Crystal record: La5BiSe4 (I4/m)

This crystal was derived from La5InSe4 (I4/m) by replacing In by Bi.

How was it computed?
Structure relaxed by r2SCAN in the program VASP. Also run on that structure: the hybrid HSE06 (VASP). Relaxed separately: PBEsol (VASP) and the machine-learned potential PET-OMat-S.

Computing times, on virtual CPUs of a shared Intel Xeon server
Method | k-points | One run
r2SCAN (VASP) | 6×6×6 | 17 min on 16 CPUs
PBEsol (VASP) | 6×6×6 | 3.1 min on 4 CPUs
LAK (VASP) | 6×6×6 | 13 min on 2 CPUs
HSE06 (VASP) | 6×6×6 | 58 min on 16 CPUs
PET-OMat-S | n/a | under 1 s on 1 CPU
One run is the wall time to compute the 10-atom cell from scratch, at fixed geometry with those k-points, plus any analysis of its bands, orbitals and charges, which differs between methods. HSE06 (VASP) takes its exact exchange from every second k-point along each axis.

HSE06 tends to make a metal's bands too wide and its moments too large, so a GGA is often nearer to measurement. The density of states is a broadened average over interpolated bands, and can be 20% or more from the value at the Fermi level itself.

Where are the atoms?
The crystal is tetragonal (I4/m). Its primitive cell in POSCAR format:
La5BiSe4
1.0
-6.9462 -3.1212 0
6.9462 -3.1212 0
0 3.1212 6.9462
Se Bi La
4 1 5
Direct
0.1053 0.7019 0.8072
0.8947 0.2981 0.1928
0.2981 0.1053 0.4034
0.7019 0.8947 0.5966
0.5 0.5 0
0 0 0
0.1883 0.3976 0.5859
0.8117 0.6024 0.4141
0.6024 0.1883 0.7907
0.3976 0.8117 0.2093

What is known of its stability?
At 0 K, PET-OMat-S finds no imaginary vibration in a supercell of 80 atoms.

What does the calculation predict?
Method | Formation energy (eV/atom) | Volume per atom (Å³) | Bulk modulus (GPa) | Density of states at E_F (states/eV per atom)
r2SCAN | −2.051 | 30.12 | n/a | 0.54
HSE06 | n/a | n/a | n/a | 0.42
PBEsol | −1.806 | 28.86 | n/a | 0.55
PET-OMat-S | −1.769 | 30.18 | 60 | n/a

It has no band gap in r2SCAN, and the states at the Fermi level are mainly La d and La f. It has none in HSE06 either. PBEsol in the program GPAW has no result, as it didn't converge within the allowed steps.